Relaxed structures: Hf6GaBi2

Films of Hf6GaBi2 with (10-10) faces were cut to different thicknesses. Each has the bulk's composition, and bare surfaces. Indices refer to the conventional cell of the ordered crystal (P-62m). The in-plane lattice was held at the bulk's, and all atoms relaxed.

The (10-10) surface of Hf6GaBi2 (P-62m), 6.6 Å film, relaxed in r2SCAN:
9
Lattice="7.5943 0 0 0 3.9529 0 0 0 18.1131" pbc="T T F"
Bi 7.526 1.976 6.678
Hf 2.229 0 6.844
Hf 4.692 1.976 7.43
Ga 3.967 0 9.057
Hf 6.874 0 9.057
Hf 2.034 1.976 9.057
Hf 4.692 1.976 10.683
Hf 2.229 0 11.269
Bi 7.526 1.976 11.435

The (10-10) surface of Hf6GaBi2 (P-62m), 6.6 Å film, relaxed in PBEsol:
9
Lattice="7.5655 0 0 0 3.8913 0 0 0 18.1131" pbc="T T F"
Bi 7.503 1.946 6.688
Hf 2.252 0 6.841
Hf 4.688 1.946 7.441
Ga 3.922 0 9.057
Hf 6.803 0 9.057
Hf 2 1.946 9.057
Hf 4.688 1.946 10.672
Hf 2.252 0 11.272
Bi 7.503 1.946 11.425

The (10-10) surface of Hf6GaBi2 (P-62m), 13.1 Å film, relaxed in r2SCAN:
18
Lattice="7.5943 0 0 0 3.9529 0 0 0 24.6651" pbc="T T F"
Bi 7.533 1.976 6.669
Hf 2.243 0 6.772
Hf 4.664 1.976 7.422
Ga 3.869 0 9.043
Hf 6.806 0 8.976
Hf 2.01 1.976 9.049
Hf 4.715 1.976 10.615
Bi 0.007 1.976 11.229
Hf 2.327 0 11.606
Hf 6.124 0 13.059
Bi 3.804 1.976 13.436
Hf 0.917 1.976 14.05
Ga 0.071 0 15.623
Hf 5.807 1.976 15.617
Hf 3.009 0 15.689
Hf 0.867 1.976 17.243
Hf 6.04 0 17.893
Bi 3.736 1.976 17.996

The (10-10) surface of Hf6GaBi2 (P-62m), 13.1 Å film, relaxed in PBEsol:
18
Lattice="7.5655 0 0 0 3.8913 0 0 0 24.6651" pbc="T T F"
Bi 7.513 1.946 6.682
Hf 2.277 0 6.783
Hf 4.667 1.946 7.445
Hf 6.758 0 8.99
Hf 1.977 1.946 9.048
Ga 3.838 0 9.064
Hf 4.698 1.946 10.634
Bi 0.002 1.946 11.23
Hf 2.315 0 11.613
Hf 6.098 0 13.052
Bi 3.785 1.946 13.435
Hf 0.916 1.946 14.031
Ga 0.055 0 15.601
Hf 5.76 1.946 15.617
Hf 2.975 0 15.675
Hf 0.884 1.946 17.22
Hf 6.059 0 17.882
Bi 3.73 1.946 17.983

The (10-10) surface of Hf6GaBi2 (P-62m), 19.7 Å film, relaxed in r2SCAN:
27
Lattice="7.5943 0 0 0 3.9529 0 0 0 31.217" pbc="T T F"
Bi 7.526 1.976 6.654
Hf 2.234 0 6.756
Hf 4.656 1.976 7.41
Ga 3.858 0 9.028
Hf 6.798 0 8.963
Hf 2.002 1.976 9.036
Hf 4.711 1.976 10.597
Bi 0.002 1.976 11.217
Hf 2.321 0 11.592
Hf 6.125 0 13.038
Bi 3.81 1.976 13.416
Hf 0.914 1.976 14.046
Ga 0.019 0 15.609
Hf 2.982 0 15.609
Hf 5.81 1.976 15.609
Hf 0.914 1.976 17.171
Bi 3.81 1.976 17.801
Hf 6.125 0 18.179
Hf 2.321 0 19.625
Bi 0.002 1.976 20
Hf 4.711 1.976 20.62
Ga 3.858 0 22.189
Hf 2.002 1.976 22.181
Hf 6.798 0 22.254
Hf 4.656 1.976 23.807
Hf 2.234 0 24.461
Bi 7.526 1.976 24.563

The (10-10) surface of Hf6GaBi2 (P-62m), 19.7 Å film, relaxed in PBEsol:
27
Lattice="7.5655 0 0 0 3.8913 0 0 0 31.217" pbc="T T F"
Bi 7.503 1.946 6.681
Hf 2.265 0 6.78
Hf 4.655 1.946 7.446
Hf 6.751 0 8.99
Hf 1.969 1.946 9.047
Ga 3.826 0 9.062
Hf 4.697 1.946 10.624
Bi 7.565 1.946 11.229
Hf 2.31 0 11.616
Hf 6.102 0 13.049
Bi 3.796 1.946 13.424
Hf 0.917 1.946 14.035
Ga 0.023 0 15.609
Hf 2.973 0 15.609
Hf 5.776 1.946 15.609
Hf 0.917 1.946 17.182
Bi 3.796 1.946 17.793
Hf 6.102 0 18.168
Hf 2.31 0 19.601
Bi 7.565 1.946 19.988
Hf 4.697 1.946 20.593
Ga 3.826 0 22.155
Hf 6.751 0 22.227
Hf 1.969 1.946 22.171
Hf 4.655 1.946 23.771
Hf 2.265 0 24.437
Bi 7.503 1.946 24.536
